Relaxed structures: AuBiPF

In AuBiPF, every P atom was replaced by N or As. Each began in the structure of AuBiPF, and the atoms and the lattice relaxed within its symmetry.

AuBiAsF (P3m1), held on the lattice of AuBiPF, relaxed in PBE+D3(BJ) (VASP) (doubtful: a control may not isolate what it is meant to, or may not be quite as described):
{"group": "P3m1", "cell": {"a": 4.156, "c": 6.066}, "sites": [["As", "1c", "2/3", "1/3", 0.3817], ["Au", "1a", 0, 0, 0.5117], ["Bi", "1c", "2/3", "1/3", 0.8555], ["F", "1a", 0, 0, 0.0061]]}
